Computed properties of Co2Ru3Si10 (I4/mmm)

This crystal was derived from Co2Ni3Si10 (I4/mmm; itself made from NiSi2 by substitution) by replacing Ni by Ru.

Method
We optimised the atoms and lattice with plane-wave PBEsol, keeping the symmetry. For comparison we relaxed it with the machine-learned potential SevenNet-l3i5 and r2SCAN+rVV10.

Computing times, on virtual CPUs of a shared Intel Xeon (Granite Rapids) server
Method | k-points | One run
PBEsol | 8×8×8 | 2.1 min on 1 CPU
r2SCAN+rVV10 | 8×8×8 | 2.2 min on 6 CPUs
SevenNet-l3i5 | n/a | under 1 s on 1 CPU
One run is the wall time to compute the 15-atom cell from scratch, at fixed geometry with those k-points, plus any analysis of its bands, orbitals and charges, which differs between methods.

A machine-learned potential finds that this structure, once disturbed, distorts and gains at least 49 meV per atom. The density of states is a broadened average over interpolated bands, and can be 20% or more from the value at the Fermi level itself. The properties listed below are for a state with no moment on Co.

Properties
Method | Formation energy (eV/atom) | Volume per atom (Å³) | Density of states within 0.4 eV of E_F (states/eV per atom)
PBEsol | −0.424 | 13.83 | 0.46
SevenNet-l3i5 | −0.428 | 13.96 | n/a
r2SCAN+rVV10 | −0.326 | 13.80 | 0.42

It has no band gap in PBEsol.

Stability
At 0 K, SevenNet-l3i5 finds it unstable against strain.

Structure
The crystal is tetragonal (I4/mmm). Its primitive cell in POSCAR format:
Co2Ru3Si10
1.0
0 -3.7238 0
-3.7238 0 0
1.8619 -1.8619 -14.9587
Si Co Ru
10 2 3
Direct
0.25 0.25 0.5
0.3394 0.1606 0.3211
0.8394 0.6606 0.3211
0.9464 0.5536 0.1073
0.4464 0.0536 0.1073
0.5536 0.9464 0.8927
0.0536 0.4464 0.8927
0.1606 0.3394 0.6789
0.6606 0.8394 0.6789
0.75 0.75 0.5
0.7046 0.2954 0.5907
0.2954 0.7046 0.4093
0.8941 0.1059 0.2118
0.5 0.5 0
0.1059 0.8941 0.7882